Relaxed structures: Ba2SrTi3O9

In Ba2SrTi3O9 at 4 GPa, every Ba atom was replaced by Ca, Sn or Pb. Each began in the structure of Ba2SrTi3O9, and the atoms and the lattice relaxed at 4 GPa within its symmetry.

Ba2SrTi3O9 (Cmmm), at 4 GPa, relaxed in LDA (SIESTA):
{"group": "Cmmm", "cell": {"a": 5.509, "b": 16.508, "c": 3.892}, "sites": [["Ba", "4j", 0, 0.1666, 0.5], ["O", "2d", 0, 0, 0.5], ["O", "4e", 0.25, 0.25, 0], ["O", "4j", 0, 0.3365, 0.5], ["O", "8p", 0.2462, 0.4185, 0], ["Sr", "2c", 0, 0.5, 0.5], ["Ti", "2a", 0, 0, 0], ["Ti", "4i", 0, 0.335, 0]]}

Ca2SrTi3O9 (Cmmm), at 4 GPa, relaxed in r2SCAN (VASP):
{"group": "Cmmm", "cell": {"a": 5.449, "b": 16.332, "c": 3.851}, "sites": [["Ca", "4j", 0, 0.1677, 0.5], ["O", "2d", 0, 0, 0.5], ["O", "4e", 0.25, 0.25, 0], ["O", "4j", 0, 0.3305, 0.5], ["O", "8p", 0.2479, 0.0845, 0], ["Sr", "2c", 0, 0.5, 0.5], ["Ti", "2a", 0, 0, 0], ["Ti", "4i", 0, 0.3324, 0]]}

Ca2SrTi3O9 (Cmmm), at 4 GPa, relaxed in PBE (ABINIT):
{"group": "Cmmm", "cell": {"a": 5.48, "b": 16.426, "c": 3.874}, "sites": [["Ca", "4j", 0, 0.1679, 0.5], ["O", "2d", 0, 0, 0.5], ["O", "4e", 0.25, 0.25, 0], ["O", "4j", 0, 0.3304, 0.5], ["O", "8p", 0.2482, 0.0844, 0], ["Sr", "2c", 0, 0.5, 0.5], ["Ti", "2a", 0, 0, 0], ["Ti", "4i", 0, 0.3324, 0]]}

Ca2SrTi3O9 (Cmmm), at 4 GPa, relaxed in LDA (SIESTA):
{"group": "Cmmm", "cell": {"a": 5.383, "b": 16.132, "c": 3.804}, "sites": [["Ca", "4j", 0, 0.1676, 0.5], ["O", "2d", 0, 0, 0.5], ["O", "4e", 0.25, 0.25, 0], ["O", "4j", 0, 0.3305, 0.5], ["O", "8p", 0.2479, 0.0845, 0], ["Sr", "2c", 0, 0.5, 0.5], ["Ti", "2a", 0, 0, 0], ["Ti", "4i", 0, 0.3324, 0]]}

Sn2SrTi3O9 (Cmmm), at 4 GPa, relaxed in r2SCAN (VASP):
{"group": "Cmmm", "cell": {"a": 5.511, "b": 16.57, "c": 3.889}, "sites": [["O", "2d", 0, 0, 0.5], ["O", "4e", 0.25, 0.25, 0], ["O", "4j", 0, 0.3286, 0.5], ["O", "8p", 0.243, 0.4182, 0], ["Sn", "4j", 0, 0.1791, 0.5], ["Sr", "2c", 0, 0.5, 0.5], ["Ti", "2a", 0, 0, 0], ["Ti", "4i", 0, 0.3375, 0]]}

Sn2SrTi3O9 (Cmmm), at 4 GPa, relaxed in PBE (ABINIT):
{"group": "Cmmm", "cell": {"a": 5.534, "b": 16.613, "c": 3.916}, "sites": [["O", "2d", 0, 0, 0.5], ["O", "4e", 0.25, 0.25, 0], ["O", "4j", 0, 0.3329, 0.5], ["O", "8p", 0.2462, 0.4177, 0], ["Sn", "4j", 0, 0.171, 0.5], ["Sr", "2c", 0, 0.5, 0.5], ["Ti", "2a", 0, 0, 0], ["Ti", "4i", 0, 0.335, 0]]}

Sn2SrTi3O9 (Cmmm), at 4 GPa, relaxed in LDA (SIESTA):
{"group": "Cmmm", "cell": {"a": 5.439, "b": 16.323, "c": 3.849}, "sites": [["O", "2d", 0, 0, 0.5], ["O", "4e", 0.25, 0.25, 0], ["O", "4j", 0, 0.3348, 0.5], ["O", "8p", 0.2477, 0.4175, 0], ["Sn", "4j", 0, 0.1669, 0.5], ["Sr", "2c", 0, 0.5, 0.5], ["Ti", "2a", 0, 0, 0], ["Ti", "4i", 0, 0.3337, 0]]}

Pb2SrTi3O9 (Cmmm), at 4 GPa, relaxed in r2SCAN (VASP):
{"group": "Cmmm", "cell": {"a": 5.522, "b": 16.568, "c": 3.905}, "sites": [["O", "2d", 0, 0, 0.5], ["O", "4e", 0.25, 0.25, 0], ["O", "4j", 0, 0.3352, 0.5], ["O", "8p", 0.2472, 0.4178, 0], ["Pb", "4j", 0, 0.1669, 0.5], ["Sr", "2c", 0, 0.5, 0.5], ["Ti", "2a", 0, 0, 0], ["Ti", "4i", 0, 0.334, 0]]}

Pb2SrTi3O9 (Cmmm), at 4 GPa, relaxed in PBE (ABINIT):
{"group": "Cmmm", "cell": {"a": 5.556, "b": 16.67, "c": 3.93}, "sites": [["O", "2d", 0, 0, 0.5], ["O", "4e", 0.25, 0.25, 0], ["O", "4j", 0, 0.3355, 0.5], ["O", "8p", 0.2468, 0.4179, 0], ["Pb", "4j", 0, 0.1671, 0.5], ["Sr", "2c", 0, 0.5, 0.5], ["Ti", "2a", 0, 0, 0], ["Ti", "4i", 0, 0.3341, 0]]}

Pb2SrTi3O9 (Cmmm), at 4 GPa, relaxed in LDA (SIESTA):
{"group": "Cmmm", "cell": {"a": 5.46, "b": 16.381, "c": 3.861}, "sites": [["O", "2d", 0, 0, 0.5], ["O", "4e", 0.25, 0.25, 0], ["O", "4j", 0, 0.3357, 0.5], ["O", "8p", 0.2468, 0.418, 0], ["Pb", "4j", 0, 0.1668, 0.5], ["Sr", "2c", 0, 0.5, 0.5], ["Ti", "2a", 0, 0, 0], ["Ti", "4i", 0, 0.3341, 0]]}
